Ni7AuIn4 (P-6m2)

The starting structure is that of Ni2In (P6_3/mmc), with 1/8 of the Ni replaced by Au in one ordered arrangement.

We optimised the atoms and lattice with plane-wave PBEsol in Quantum ESPRESSO, keeping the symmetry. For comparison we relaxed it with the machine-learned potential MACE-MPA-0.

Computing times, on virtual CPUs of a shared server
Method | k-points | One run
PBEsol (Quantum ESPRESSO) | 8×8×3 | 3.2 min on 8 CPUs
r2SCAN (GPAW) | 8×8×3 | not given
MACE-MPA-0 | n/a | under 1 s on 1 CPU
One run is the wall time to compute the 12-atom cell from scratch, at fixed geometry with those k-points, plus any analysis of its bands, orbitals and charges, which differs between methods.

A machine-learned potential finds that this structure, once disturbed, distorts and gains at least 70 meV per atom. The density of states is a broadened average over interpolated bands, and can be 20% or more from the value at the Fermi level itself. The properties listed below are for a state with no moment on Ni.

Property | PBEsol | MACE-MPA-0
Formation energy (eV/atom) | 0.004 | 0.018
Volume per atom (Å³) | 14.20 | 14.96
Density of states within 0.4 eV of E_F (states/eV per atom) | 0.68 | n/a

It has no band gap in PBEsol, and the states at the Fermi level are mainly Ni d.

At 0 K, MACE-MPA-0 finds it unstable against strain.

The crystal is hexagonal, P-6m2 (No. 187), with a = 4.325 Å, c = 10.523 Å. Its sites are Ni 2g (0, 0, 0.1350), 2g (0, 0, 0.3777), 2h (1/3, 2/3, 0.2513), 1f (2/3, 1/3, 1/2); In 2i (2/3, 1/3, 0.2614), 1c (1/3, 2/3, 0), 1d (1/3, 2/3, 1/2); Au 1e (2/3, 1/3, 0).